Monoclinic Cr2TiTe2Se2 from first principles

Cr2TiTe2Se2 was derived from Cr2TiTe4 (C2/m) by making a 2 + 2 superlattice of Te and Se (100) planes.

VASP relaxed the cell in r2SCAN, with PBE PAW potentials (Ti_sv, Cr, Se, Te), a 450 eV cutoff, Gaussian smearing of 0.1 eV. A copy was also relaxed with PBEsol (VASP) and the machine-learned potential PET-OMat-S.

Computing times, on virtual CPUs of a shared Intel Xeon server
Method | k-points | One run
r2SCAN (VASP) | 9×5×3 | not given
r2SCAN (GPAW) | 9×5×3 | 15 min on 8 CPUs
PBEsol (VASP) | 9×5×3 | not given
PET-OMat-S | n/a | under 1 s on 1 CPU
PBEsol+DMFT (w2dynamics) | 10×6×4 | not given
One run is the wall time to compute the 14-atom cell from scratch, at fixed geometry with those k-points, plus any analysis of its bands, orbitals and charges, which differs between methods. DMFT's k-points and times are for primitive cells, which can have fewer atoms, and one run covers its bands and all the iterations of its loop.

r2SCAN tends to overstate a metal's moments. The density of states is a broadened average over interpolated bands, and can be 20% or more from the value at the Fermi level itself. The spins were started parallel, and another order may lie lower.

{"space_group": "P21/m (No. 11)", "abc_angstrom": [6.791, 3.797, 12.386], "angles": [90, 90.81, 90], "sites": [["Ti", "2e", 0.2527, 0.25, 0.2324], ["Cr", "2e", 0.7306, 0.75, 0.0167], ["Cr", "2e", 0.2318, 0.25, 0.5072], ["Se", "2e", 0.5653, 0.25, 0.1175], ["Te", "2e", 0.0797, 0.75, 0.6345], ["Se", "2e", 0.0943, 0.75, 0.1086], ["Te", "2e", 0.5826, 0.25, 0.6235]]}

Formation energy (eV/atom): r2SCAN gives −0.787, PBEsol gives −0.483, PET-OMat-S gives −0.508
Spin moment per atom (μB): r2SCAN gives 1.14, PBEsol gives 0.94
Volume per atom (Å³): r2SCAN gives 22.81, PBEsol gives 20.88, PET-OMat-S gives 22.42
Bulk modulus (GPa): PET-OMat-S gives 48
Density of states within 0.4 eV of E_F (states/eV per atom): r2SCAN gives 0.32, PBEsol gives 0.62

It has no band gap in r2SCAN, and the states at the Fermi level are mainly Ti d and Cr d. Dynamical mean-field theory (PBEsol+DMFT in w2dynamics; U = 4.5 eV and J = 0.7 eV on Cr d; U = 3.7 eV and J = 0.57 eV on Ti d; a static U of 3 eV on Se p and 2 eV on Te p) describes the paramagnet at 600 K. Such results depend on U and J, and some true Mott insulators stay metals. The paramagnet is a bad metal, in which d electrons of Cr scatter too strongly to form quasiparticles, so it has no mass enhancement. It has unscreened d moments of up to 3.9 μB.

At 0 K, PET-OMat-S finds no imaginary vibration in a supercell of 56 atoms.